Relaxed structures: Ba2HFI2

A uniaxial stress strained Ba2HFI2 along [110]. Positive strain is tensile. The atoms and the rest of the lattice relaxed, so that the only stress is the imposed one.

Ba2HFI2 (P-4m2), relaxed in LDA (VASP):
{"group": "P-4m2", "cell": {"a": 4.596, "c": 7.486}, "sites": [["Ba", "2g", 0, 0.5, 0.1714], ["F", "1b", 0.5, 0.5, 0], ["H", "1a", 0, 0, 0], ["I", "2g", 0, 0.5, 0.6561]]}

Ba2HFI2 (P-4m2), relaxed in optPBE-vdW (VASP):
{"group": "P-4m2", "cell": {"a": 4.718, "c": 7.965}, "sites": [["Ba", "2g", 0, 0.5, 0.1702], ["F", "1b", 0.5, 0.5, 0], ["H", "1a", 0, 0, 0], ["I", "2g", 0, 0.5, 0.6555]]}

Ba2HFI2 (P-4m2), -0.8% uniaxial strain along [110], relaxed in r2SCAN (our DFT code):
{"group": "C222", "cell": {"a": 6.608, "b": 6.659, "c": 7.949}, "sites": [["Ba", "4k", 0.25, 0.25, 0.1686], ["F", "2b", 0, 0.5, 0], ["H", "2a", 0, 0, 0], ["I", "4k", 0.25, 0.25, 0.6581]]}

Ba2HFI2 (P-4m2), -0.8% uniaxial strain along [110], relaxed in PBEsol (our DFT code):
{"group": "C222", "cell": {"a": 6.51, "b": 6.561, "c": 7.71}, "sites": [["Ba", "4k", 0.25, 0.25, 0.1712], ["F", "2b", 0, 0.5, 0], ["H", "2a", 0, 0, 0], ["I", "4k", 0.25, 0.25, 0.6553]]}

Ba2HFI2 (P-4m2), -0.8% uniaxial strain along [110], relaxed in LDA (VASP):
{"group": "C222", "cell": {"a": 6.447, "b": 6.5, "c": 7.524}, "sites": [["Ba", "4k", 0.25, 0.25, 0.1717], ["F", "2b", 0, 0.5, 0], ["H", "2a", 0, 0, 0], ["I", "4k", 0.25, 0.25, 0.6554]]}

Ba2HFI2 (P-4m2), -0.8% uniaxial strain along [110], relaxed in optPBE-vdW (VASP):
{"group": "C222", "cell": {"a": 6.62, "b": 6.669, "c": 8.014}, "sites": [["Ba", "4k", 0.25, 0.25, 0.1703], ["F", "2b", 0, 0.5, 0], ["H", "2a", 0, 0, 0], ["I", "4k", 0.25, 0.25, 0.6551]]}

Ba2HFI2 (P-4m2), +0.8% uniaxial strain along [110], relaxed in r2SCAN (our DFT code):
{"group": "C222", "cell": {"a": 6.663, "b": 6.714, "c": 7.851}, "sites": [["Ba", "4k", 0.25, 0.25, 0.8316], ["F", "2b", 0, 0.5, 0], ["H", "2a", 0, 0, 0], ["I", "4k", 0.25, 0.25, 0.3412]]}

Ba2HFI2 (P-4m2), +0.8% uniaxial strain along [110], relaxed in PBEsol (our DFT code):
{"group": "C222", "cell": {"a": 6.563, "b": 6.615, "c": 7.627}, "sites": [["Ba", "4k", 0.25, 0.25, 0.8294], ["F", "2b", 0, 0.5, 0], ["H", "2a", 0, 0, 0], ["I", "4k", 0.25, 0.25, 0.3435]]}

Ba2HFI2 (P-4m2), +0.8% uniaxial strain along [110], relaxed in LDA (VASP):
{"group": "C222", "cell": {"a": 6.498, "b": 6.551, "c": 7.451}, "sites": [["Ba", "4k", 0.25, 0.25, 0.829], ["F", "2b", 0, 0.5, 0], ["H", "2a", 0, 0, 0], ["I", "4k", 0.25, 0.25, 0.3432]]}

Ba2HFI2 (P-4m2), +0.8% uniaxial strain along [110], relaxed in optPBE-vdW (VASP):
{"group": "C222", "cell": {"a": 6.675, "b": 6.727, "c": 7.914}, "sites": [["Ba", "4k", 0.25, 0.25, 0.8299], ["F", "2b", 0, 0.5, 0], ["H", "2a", 0, 0, 0], ["I", "4k", 0.25, 0.25, 0.3442]]}

Ba2HFI2 (P-4m2), +1.6% uniaxial strain along [110], relaxed in r2SCAN (our DFT code):
{"group": "C222", "cell": {"a": 6.664, "b": 6.768, "c": 7.806}, "sites": [["Ba", "4k", 0.25, 0.25, 0.8318], ["F", "2b", 0, 0.5, 0], ["H", "2a", 0, 0, 0], ["I", "4k", 0.25, 0.25, 0.341]]}

Ba2HFI2 (P-4m2), +1.6% uniaxial strain along [110], relaxed in PBEsol (our DFT code):
{"group": "C222", "cell": {"a": 6.562, "b": 6.667, "c": 7.59}, "sites": [["Ba", "4k", 0.25, 0.25, 0.8297], ["F", "2b", 0, 0.5, 0], ["H", "2a", 0, 0, 0], ["I", "4k", 0.25, 0.25, 0.343]]}

Ba2HFI2 (P-4m2), +1.6% uniaxial strain along [110], relaxed in LDA (VASP):
{"group": "C222", "cell": {"a": 6.496, "b": 6.603, "c": 7.421}, "sites": [["Ba", "4k", 0.25, 0.25, 0.8294], ["F", "2b", 0, 0.5, 0], ["H", "2a", 0, 0, 0], ["I", "4k", 0.25, 0.25, 0.3426]]}

Ba2HFI2 (P-4m2), +1.6% uniaxial strain along [110], relaxed in optPBE-vdW (VASP):
{"group": "C222", "cell": {"a": 6.676, "b": 6.781, "c": 7.872}, "sites": [["Ba", "4k", 0.25, 0.25, 0.8302], ["F", "2b", 0, 0.5, 0], ["H", "2a", 0, 0, 0], ["I", "4k", 0.25, 0.25, 0.3438]]}

Ba2HFI2 (P-4m2), +1.6% uniaxial strain along [110], other dimensions held, relaxed in r2SCAN (our DFT code):
{"group": "C222", "cell": {"a": 6.661, "b": 6.768, "c": 7.897}, "sites": [["Ba", "4k", 0.25, 0.25, 0.8326], ["F", "2b", 0, 0.5, 0], ["H", "2a", 0, 0, 0], ["I", "4k", 0.25, 0.25, 0.3401]]}

Ba2HFI2 (P-4m2), +1.6% uniaxial strain along [110], other dimensions held, relaxed in PBEsol (our DFT code):
{"group": "C222", "cell": {"a": 6.562, "b": 6.667, "c": 7.667}, "sites": [["Ba", "4k", 0.25, 0.25, 0.8302], ["F", "2b", 0, 0.5, 0], ["H", "2a", 0, 0, 0], ["I", "4k", 0.25, 0.25, 0.3427]]}

Ba2HFI2 (P-4m2), +1.6% uniaxial strain along [110], other dimensions held, relaxed in LDA (VASP):
{"group": "C222", "cell": {"a": 6.499, "b": 6.603, "c": 7.487}, "sites": [["Ba", "4k", 0.25, 0.25, 0.8297], ["F", "2b", 0, 0.5, 0], ["H", "2a", 0, 0, 0], ["I", "4k", 0.25, 0.25, 0.3426]]}

Ba2HFI2 (P-4m2), +1.6% uniaxial strain along [110], other dimensions held, relaxed in optPBE-vdW (VASP):
{"group": "C222", "cell": {"a": 6.674, "b": 6.781, "c": 7.96}, "sites": [["Ba", "4k", 0.25, 0.25, 0.8308], ["F", "2b", 0, 0.5, 0], ["H", "2a", 0, 0, 0], ["I", "4k", 0.25, 0.25, 0.3432]]}
